Crystal record: NbIrCuAl5 (P3m1)

NbIrCuAl5 was modelled from TaIrCuAl5 (P3m1; itself made from IrAl3 by substitution) by replacing Ta by Nb.

We optimised the atoms and lattice with plane-wave r2SCAN in VASP, keeping the symmetry. We then ran the hybrid HSE06 (VASP) on the result. For comparison we relaxed it with PBEsol (GPAW) and the machine-learned potential PET-OMat-S.

Computing times, on virtual CPUs of a shared Intel Xeon server
Method | k-points | One run
r2SCAN (VASP) | 10×10×4 | not given
r2SCAN (GPAW) | 10×10×4 | 1.7 min on 6 CPUs
PBEsol (GPAW) | 10×10×4 | 1.8 min on 2 CPUs
MS2 (VASP) | 10×10×4 | not given
TM (VASP) | 10×10×4 | not given
HSE06 (VASP) | 8×8×4 | not given
PET-OMat-S | n/a | under 1 s on 1 CPU
PBEsol+DMFT (w2dynamics) | 10×10×4 | not given
One run is the wall time to compute the 8-atom cell from scratch, at fixed geometry with those k-points, plus any analysis of its bands, orbitals and charges, which differs between methods. HSE06 (VASP) takes its exact exchange from every second k-point along each axis. DMFT's k-points and times are for primitive cells, which can have fewer atoms, and one run covers its bands and all the iterations of its loop.

A machine-learned potential finds that this structure, once disturbed, distorts and gains at least 17 meV per atom. HSE06 tends to make a metal's bands too wide and its moments too large, so a GGA is often nearer to measurement. The density of states is a broadened average over interpolated bands, and can be 20% or more from the value at the Fermi level itself.

The crystal is trigonal (P3m1). Its primitive cell in extended XYZ format, in Å:
8
Lattice="4.1417 0 0 -2.0709 3.5869 0 0 0 8.3589" pbc="T T T"
Al 0 0 2.375
Al 0 0 6.085
Al 2.071 1.196 0.704
Al 2.071 1.196 3.417
Al 0 2.391 7.65
Cu 2.071 1.196 6.584
Nb 0 2.391 4.779
Ir 0 2.391 1.842

Formation energy (eV/atom): r2SCAN gives −0.429, PBEsol gives −0.351, PET-OMat-S gives −0.372
Volume per atom (Å³): r2SCAN gives 15.52, PBEsol gives 15.49, PET-OMat-S gives 15.82
Bulk modulus (GPa): PET-OMat-S gives 125
Density of states at E_F (states/eV per atom): r2SCAN gives 0.44, HSE06 gives 0.33, PBEsol gives 0.48

It has no band gap in r2SCAN. It has none in HSE06 either. Dynamical mean-field theory (PBEsol+DMFT in w2dynamics; U = 3 eV and J = 0.48 eV on Nb d) describes the paramagnet at 600 K. Such results depend on U and J. The paramagnet is a Fermi liquid. It has a mass enhancement of 1.1 and no large unscreened d moment.

At 0 K, PET-OMat-S finds it unstable, with imaginary vibration in a supercell of 32 atoms (down to 62i cm⁻¹).